Orthorhombic SrCa2Cr3Ni3P6 from first principles

SrCa2Cr3Ni3P6 was built from SrCrNiP2 (I-4m2) by replacing 66.7% of the Sr by Ca in an ordered pattern.

How was it computed?
r2SCAN: meta-GGA DFT (VASP), gave the structure
PBEsol: plane-wave DFT (VASP), relaxed for itself
MACE-MPA-0: machine-learned potential, relaxed for itself

Computing times, on virtual CPUs of a shared Intel Xeon server
Method | k-points | One run
r2SCAN (VASP) | 7×7×7 | not given
PBEsol (VASP) | 7×7×7 | not given
MACE-MPA-0 | n/a | under 1 s on 1 CPU
PBEsol+DMFT (w2dynamics) | 8×8×8 | 16 min on 16 CPUs
One run is the wall time to compute the 15-atom cell from scratch, at fixed geometry with those k-points, plus any analysis of its bands, orbitals and charges, which differs between methods. DMFT's k-points and times are for primitive cells, which can have fewer atoms, and one run covers its bands and all the iterations of its loop.

The properties listed below are for a state with no moment on Cr or Ni. The formation energy's elemental references include orthorhombic P. The density of states is a broadened average over interpolated bands, and can be 20% or more from the value at the Fermi level itself.

Where are the atoms?
The crystal is orthorhombic (F222). Its primitive cell in extended XYZ format, in Å:
15
Lattice="-3.8023 -3.8023 0 1.9011 1.9011 -5.6619 3.8016 -7.6038 0" pbc="T T T"
P 1.91 -5.716 -1.638
P 1.891 -9.492 -1.638
P -1.901 -5.703 -1.665
P 3.789 -7.594 -4.024
P 0 -3.802 -3.997
P 3.815 -3.811 -4.024
Cr 3.802 -5.703 -2.831
Cr -0.011 -1.89 -2.831
Cr 0.01 -5.714 -2.831
Ni 1.901 -7.604 -2.831
Ni -1.911 -3.793 -2.831
Ni 1.91 -3.811 -2.831
Ca 3.785 -7.588 0
Ca 0.016 -7.62 0
Sr 0 -3.802 0

What does the calculation predict?
Method | Formation energy (eV/atom) | Volume per atom (Å³) | Bulk modulus (GPa) | Density of states within 0.4 eV of E_F (states/eV per atom)
r2SCAN | −0.792 | 16.37 | n/a | 0.60
PBEsol | −0.815 | 15.65 | n/a | 0.63
MACE-MPA-0 | −0.766 | 16.60 | 63 | n/a

It has no band gap in r2SCAN, and the states at the Fermi level are mainly Cr d. Dynamical mean-field theory (PBEsol+DMFT in w2dynamics; U = 4.5 eV and J = 0.7 eV on Cr d; U = 8.5 eV and J = 0.93 eV on Ni d; a static U of 2 eV on P p) describes the paramagnet at 600 K. Such results depend on U and J, and some true Mott insulators stay metals. The paramagnet is a Fermi liquid. It has a mass enhancement of 1.5 and no large unscreened d moment.

What is known of its stability?
At 0 K, MACE-MPA-0 finds no imaginary vibration in a supercell of 60 atoms. Its r2SCAN energy of mixing from SrCrNiP2 and CaCrNiP2 in the I-4m2 structure is +7 meV/atom.